Relaxed structures: SiO2

In SiO2, one Si atom in 9 was replaced by B or Ga. All runs used one cell of 27 atoms, in which the atoms and the lattice relaxed.

B substituting for Si in SiO2 (P3121), 1 in 9, spin-polarized, relaxed in r2SCAN (VASP):
27
Lattice="4.839 0.0489 5.3431 -2.3807 4.2171 5.3461 -2.4675 -4.27 5.3484" pbc="T T T"
Si -1.054 1.986 3.546
O 0.4 1.778 4.205
O 0.161 -1.899 4.738
O -2.089 2.489 4.679
B -1.147 -2.036 5.327
O -1.628 -0.754 5.812
O 3.141 -0.602 5.966
O -1.163 -2.975 6.467
O 1.315 1.161 6.598
Si -2.525 -0.101 6.99
Si 2.291 0.02 7.184
O -3.462 -1.186 7.722
O -1.193 3.224 7.79
O 1.418 -1.121 7.907
O -1.587 0.618 8.095
O 0.671 -3.566 8.329
O 3.299 0.632 8.276
Si -1.223 1.994 8.863
Si 1.303 -2.259 9.038
O 0.276 1.817 9.442
O 2.785 -2.57 9.654
O 0.344 -1.755 10.229
Si 1.28 2.259 10.619
Si -1.154 -1.991 10.782
O -1.72 -0.608 11.373
O 1.336 1.069 11.705
Si -2.66 0.053 12.504

Ga substituting for Si in SiO2 (P3121), 1 in 9, spin-polarized, relaxed in r2SCAN (VASP):
27
Lattice="5.0024 -0.0851 5.4403 -2.5696 4.3076 5.4357 -2.472 -4.3084 5.4807" pbc="T T T"
Si -1.26 2.024 3.641
O 0.219 1.779 4.238
O 0.539 -1.702 4.868
O -2.233 2.478 4.855
Ga -1.122 -2.01 5.501
O 3.322 -0.73 6.099
O -1.729 -0.478 6.263
O 1.444 1.086 6.474
O -1.174 -3.399 6.672
Si 2.329 -0.055 7.186
Si -2.746 0.043 7.396
O 1.332 -1.158 7.824
O -0.975 2.932 7.884
O 0.773 -3.683 8.385
O 3.209 0.587 8.385
O -1.824 0.591 8.618
Si 1.283 -2.275 8.997
Si -1.123 1.956 9.161
O 2.751 -2.524 9.584
O 0.338 1.621 9.771
O 0.244 -1.788 10.136
Si -1.182 -2.068 10.838
Si 1.307 2.181 10.945
O -1.68 -0.701 11.544
O 1.352 1.119 12.17
Si -2.675 -0.136 12.689
O 1.304 -1.199 13.435
